Relaxed structures: WMoCo6

Shear strain was applied to WMoCo6 between [1-100] and [0001]. The strain is the decrease of the right angle between them, in hundredths of a radian. Only the atoms relaxed in the strained cells.

WMoCo6 (P-6m2), +1.8% shear strain between [1-100] and [0001], spin-polarized, relaxed in PBEsol (VASP):
{"group": "Cm", "cell": {"a": 8.73, "b": 5.04, "c": 4.035, "beta": 91.03}, "sites": [["Co", "2a", 0.1722, 0, 0.5002], ["Co", "2a", 0.4954, 0, 0], ["Co", "4b", 0.2522, 0.2432, 0], ["Co", "4b", 0.414, 0.2418, 0.4999], ["Mo", "2a", 0.1667, 0.5, 0.5], ["W", "2a", 0.5, 0.5, 0]]}

WMoCo6 (P-6m2), +3.6% shear strain between [1-100] and [0001], spin-polarized, relaxed in PBEsol (VASP):
{"group": "Cm", "cell": {"a": 8.731, "b": 5.04, "c": 4.035, "beta": 92.06}, "sites": [["Co", "2a", 0.1724, 0, 0.5005], ["Co", "2a", 0.4952, 0, 0.0001], ["Co", "4b", 0.252, 0.2432, 0], ["Co", "4b", 0.4142, 0.2418, 0.4997], ["Mo", "2a", 0.1668, 0.5, 0.4999], ["W", "2a", 0.4999, 0.5, 0]]}

WMoCo6 (P-6m2), +5.4% shear strain between [1-100] and [0001], spin-polarized, relaxed in PBEsol (VASP):
{"group": "Cm", "cell": {"a": 8.733, "b": 5.04, "c": 4.036, "beta": 93.09}, "sites": [["Co", "2a", 0.1727, 0, 0.5008], ["Co", "2a", 0.4949, 0, 0.0001], ["Co", "4b", 0.2517, 0.2433, 0.0001], ["Co", "4b", 0.4145, 0.2418, 0.4995], ["Mo", "2a", 0.167, 0.5, 0.4998], ["W", "2a", 0.4997, 0.5, 0.0002]]}
